Tetragonal PdCuPO from first principles

This crystal was derived from PdCuAsO (P4/nmm) by replacing As by P.

How was it computed?
We optimised the atoms and lattice with plane-wave r2SCAN in our DFT code, keeping the symmetry. We then ran RPA@r2SCAN (VASP) on the result. For comparison we relaxed it with the hybrid HSE06 (our DFT code) and PBEsol (our DFT code).

Computing times, on virtual CPUs of a shared AMD EPYC server
Method | k-points | One run
r2SCAN (our DFT code) | 10×10×5 | 54 s on 1 CPU
PBEsol (our DFT code) | 10×10×5 | 37 s on 1 CPU
MS-PBEl (VASP) | 10×10×5 | not given
r2SCAN+SOC (our DFT code) | 10×10×5 | 58 s on 2 CPUs
HSE06 (our DFT code) | 8×8×4 | 78 s on 4 CPUs
RPA@r2SCAN (VASP) | n/a | not given
PBEsol+DMFT (w2dynamics) | 10×10×4 | not given
One run is the wall time to compute the 8-atom cell from scratch, at fixed geometry with those k-points, plus any analysis of its bands, orbitals and charges, which differs between methods. The RPA's time for a cell covers about twenty starts of its program, on the primitive cell and several k-meshes, which count as one run. DMFT's k-points and times are for primitive cells, which can have fewer atoms, and one run covers its bands and all the iterations of its loop.

The formation energy's elemental references include orthorhombic P. The RPA's numerical error is about 5 meV per atom in a crystal with a clear gap and 15 in one without, or at times three times that, so it doesn't resolve smaller differences. HSE06 tends to make a metal's bands too wide and its moments too large, so a GGA is often nearer to measurement. The density of states is a broadened average over interpolated bands, and can be 20% or more from the value at the Fermi level itself.

Where are the atoms?
The crystal is tetragonal (P4/nmm). Its primitive cell in POSCAR format:
PdCuPO
1.0
3.8803 0 0
0 3.8803 0
0 0 8.1997
O Cu P Pd
2 2 2 2
Direct
0 0 0.5
0.5 0.5 0.5
0.5 0 0.4499
0 0.5 0.5501
0.5 0 0.1662
0 0.5 0.8338
0 0 0
0.5 0.5 0

What does the calculation predict?
Formation energy (eV/atom): r2SCAN gives −0.355, HSE06 gives −0.172, PBEsol gives −0.330, RPA@r2SCAN gives −0.237
Volume per atom (Å³): r2SCAN gives 15.43, HSE06 gives 16.24, PBEsol gives 15.20
Bulk modulus (GPa): HSE06 gives 46, PBEsol gives 116
Density of states at E_F (states/eV per atom): r2SCAN gives 0.59, HSE06 gives 0.40, PBEsol gives 0.61
Shear modulus (GPa): PBEsol gives 22
Debye temperature from elasticity (K): PBEsol gives 260
Highest phonon at Γ (cm⁻¹): r2SCAN gives 508, HSE06 gives 519, PBEsol gives 501

It has no band gap in r2SCAN, and the states at the Fermi level are mainly P p, Cu d, O p and Pd d. It has none in HSE06 either. Dynamical mean-field theory (PBEsol+DMFT in w2dynamics; U = 9.4 eV and J = 0.98 eV on Cu d; U = 5.2 eV and J = 0.7 eV on Pd d; a static U of 8 eV on O p and 2 eV on P p) describes the paramagnet at 600 K. Such results depend on U and J, and some true Mott insulators stay metals. The paramagnet is a Fermi liquid. It has a mass enhancement of 1.8 and no large unscreened d moment.

What is known of its stability?
At 0 K, r2SCAN finds no imaginary vibration at the zone centre.